Relaxed structures: CdZn5S5Se

In CdZn5S5Se, one S atom in 15 (site 1 of 5) was replaced by P, Cl or As. All runs used one cell of 36 atoms, in which the atoms and the lattice relaxed.

P substituting for S (site 1 of 5) in CdZn5S5Se (Cm), 1 in 15, relaxed in r2SCAN:
36
Lattice="0 6.7201 -0.0001 -5.8192 3.36 -0.0001 0 -2.2404 19.3279" pbc="T T T"
S -1.93 1.114 0.585
S -3.879 4.491 0.584
S -0.01 4.474 0.584
Cd -1.987 1.148 3.119
Cd -3.879 4.426 3.118
Cd -5.772 7.868 3.119
S 0 2.241 4.205
S -1.94 5.601 4.205
P -3.879 2.241 4.259
Zn -3.879 2.24 6.558
Zn 0 2.24 6.562
Zn -1.94 5.6 6.562
S -1.93 1.114 7.324
S -3.879 4.491 7.324
S -0.01 4.474 7.324
Zn -1.933 1.116 9.645
Zn -3.879 4.489 9.645
Zn -0.007 4.476 9.645
Se -5.814 3.357 10.551
Se -1.945 3.357 10.551
Se -3.879 6.726 10.551
Zn -5.818 3.36 12.999
Zn -1.941 3.36 12.999
Zn -3.88 6.721 13
S -3.88 2.241 13.742
S 0 2.24 13.739
S -1.939 5.6 13.739
Zn -3.88 2.24 16.075
Zn -0.001 2.239 16.073
Zn -1.939 5.599 16.073
S -1.941 1.118 16.818
S -3.88 4.481 16.818
S -5.818 7.838 16.818
Zn -1.947 1.115 19.156
Zn -3.88 4.488 19.156
Zn -5.812 7.835 19.156

P substituting for S (site 1 of 5) in CdZn5S5Se (Cm), 1 in 15, relaxed in PBEsol:
36
Lattice="0 6.6743 -0.0001 -5.7793 3.3371 -0.0001 0 -2.2251 19.199" pbc="T T T"
S -1.917 1.106 0.586
S -0.01 4.443 0.586
S -3.853 4.461 0.585
Cd -1.975 1.141 3.095
Cd -3.853 4.395 3.094
Cd -5.731 7.815 3.095
P -3.853 2.227 4.229
S 0 2.226 4.167
S -1.926 5.563 4.167
Zn -3.853 2.225 6.518
Zn 0 2.224 6.508
Zn -1.926 5.562 6.508
S -1.916 1.106 7.268
S -0.01 4.443 7.268
S -3.853 4.461 7.268
Zn -1.918 1.107 9.574
Zn -0.009 4.444 9.574
Zn -3.853 4.46 9.574
Se -5.773 3.333 10.482
Se -1.933 3.333 10.482
Se -3.853 6.681 10.482
Zn -5.778 3.337 12.917
Zn -1.927 3.337 12.917
Zn -3.853 6.676 12.918
S 0 2.225 13.65
S -1.926 5.562 13.65
S -3.853 2.226 13.653
Zn -3.853 2.224 15.974
Zn -0.001 2.223 15.971
Zn -1.926 5.56 15.971
S -1.928 1.11 16.71
S -3.853 4.45 16.71
S -5.778 7.784 16.71
Zn -1.934 1.107 19.036
Zn -3.853 4.458 19.036
Zn -5.772 7.781 19.036

Cl substituting for S (site 1 of 5) in CdZn5S5Se (Cm), 1 in 15, relaxed in r2SCAN:
36
Lattice="0 6.7184 0.0007 -5.8188 3.3592 0.0004 0 -2.2374 19.5429" pbc="T T T"
S -1.943 1.121 0.529
S -3.879 4.475 0.528
S -5.815 7.839 0.53
Cd -1.895 1.096 3.078
Cd -3.879 4.534 3.076
Cd -0.044 4.456 3.079
S 0 2.241 4.293
S -1.94 5.6 4.293
Cl -3.879 2.242 4.526
Zn 0 2.241 6.636
Zn -1.94 5.6 6.636
Zn -3.879 2.24 6.945
S -1.916 1.107 7.447
S -3.879 4.507 7.448
S -0.024 4.466 7.448
Zn -1.922 1.11 9.789
Zn -3.879 4.5 9.79
Zn -0.018 4.469 9.789
Se -5.808 3.354 10.684
Se -1.95 3.354 10.684
Se -3.879 6.731 10.685
Zn -5.817 3.36 13.145
Zn -1.941 3.36 13.145
Zn -3.879 6.722 13.146
S -3.879 2.241 13.879
S 0 2.241 13.874
S -1.94 5.6 13.874
Zn -3.879 2.24 16.222
Zn 0 2.24 16.219
Zn -1.94 5.6 16.219
S -1.939 1.12 16.96
S -3.879 4.48 16.96
S 0 4.479 16.96
Zn -1.936 1.122 19.306
Zn -3.879 4.477 19.306
Zn -0.004 4.482 19.306

Cl substituting for S (site 1 of 5) in CdZn5S5Se (Cm), 1 in 15, relaxed in PBEsol:
36
Lattice="0 6.6827 0.0012 -5.7878 3.3413 0.0006 0 -2.2241 19.3821" pbc="T T T"
S -1.935 1.116 0.537
S -3.859 4.447 0.539
S -5.782 7.799 0.538
Cd -1.864 1.076 3.051
Cd -0.065 4.418 3.051
Cd -3.859 4.545 3.051
S -0.003 2.229 4.255
S -1.926 5.57 4.256
Cl -3.858 2.236 4.425
Zn 0 2.229 6.587
Zn -1.929 5.571 6.588
Zn -3.858 2.23 6.852
S -1.908 1.104 7.373
S -0.021 4.445 7.374
S -3.858 4.481 7.374
Zn -1.915 1.107 9.701
Zn -0.014 4.448 9.702
Zn -3.858 4.472 9.702
Se -5.779 3.337 10.596
Se -1.938 3.337 10.596
Se -3.859 6.694 10.596
Zn -5.787 3.343 13.044
Zn -1.93 3.343 13.044
Zn -3.859 6.686 13.045
S -3.859 2.23 13.768
S 0 2.23 13.765
S -1.929 5.571 13.765
Zn -3.859 2.228 16.097
Zn 0 2.229 16.095
Zn -1.929 5.57 16.096
S -1.929 1.115 16.829
S -3.859 4.456 16.83
S 0 4.456 16.83
Zn -1.924 1.119 19.161
Zn -3.859 4.452 19.162
Zn -0.006 4.46 19.162

As substituting for S (site 1 of 5) in CdZn5S5Se (Cm), 1 in 15, spin-polarized, relaxed in r2SCAN:
36
Lattice="0 6.727 -0.0003 -5.8256 3.3635 -0.0002 0 -2.2433 19.4019" pbc="T T T"
S -1.93 1.114 0.558
S -3.884 4.499 0.557
S -0.012 4.478 0.558
Cd -1.939 1.12 3.09
Cd -3.884 4.488 3.088
Cd -0.003 4.483 3.09
S 0 2.243 4.235
S -1.942 5.606 4.234
As -3.884 2.243 4.299
Zn 0 2.241 6.597
Zn -1.942 5.605 6.597
Zn -3.884 2.242 6.686
S -1.923 1.109 7.38
S -3.884 4.506 7.38
S -0.019 4.473 7.38
Zn -1.929 1.112 9.702
Zn -3.884 4.5 9.702
Zn -0.013 4.476 9.702
Se -5.817 3.358 10.604
Se -1.951 3.358 10.604
Se -3.884 6.737 10.605
Zn -5.824 3.363 13.051
Zn -1.943 3.363 13.051
Zn -3.884 6.729 13.052
S -3.884 2.243 13.795
S -0.001 2.242 13.789
S -1.941 5.605 13.789
Zn -3.884 2.243 16.127
Zn -0.001 2.241 16.123
Zn -1.941 5.604 16.123
S -1.944 1.118 16.868
S -3.884 4.487 16.868
S -5.824 7.845 16.868
Zn -1.949 1.116 19.205
Zn -3.884 4.493 19.205
Zn -5.819 7.843 19.205

As substituting for S (site 1 of 5) in CdZn5S5Se (Cm), 1 in 15, spin-polarized, relaxed in PBEsol:
36
Lattice="0 6.6811 -0.0002 -5.7856 3.3406 -0.0001 0.0001 -2.2276 19.2746" pbc="T T T"
S -1.916 1.106 0.559
S -0.013 4.446 0.559
S -3.857 4.468 0.558
Cd -1.927 1.114 3.065
Cd -3.857 4.458 3.063
Cd -0.001 4.455 3.065
S 0 2.229 4.197
S -1.929 5.569 4.197
As -3.857 2.229 4.272
Zn 0 2.227 6.543
Zn -1.928 5.567 6.543
Zn -3.857 2.227 6.649
S -1.908 1.101 7.324
S -0.02 4.442 7.324
S -3.857 4.477 7.324
Zn -1.913 1.104 9.633
Zn -0.015 4.445 9.633
Zn -3.857 4.472 9.633
Se -5.775 3.334 10.536
Se -1.939 3.334 10.536
Se -3.857 6.693 10.537
Zn -5.784 3.34 12.97
Zn -1.93 3.34 12.97
Zn -3.857 6.683 12.972
S -3.857 2.228 13.708
S -0.001 2.227 13.701
S -1.928 5.567 13.701
Zn -3.857 2.227 16.026
Zn -0.001 2.225 16.022
Zn -1.927 5.565 16.022
S -1.93 1.11 16.761
S -3.857 4.456 16.761
S -5.784 7.791 16.761
Zn -1.936 1.107 19.086
Zn -3.857 4.463 19.086
Zn -5.778 7.788 19.086
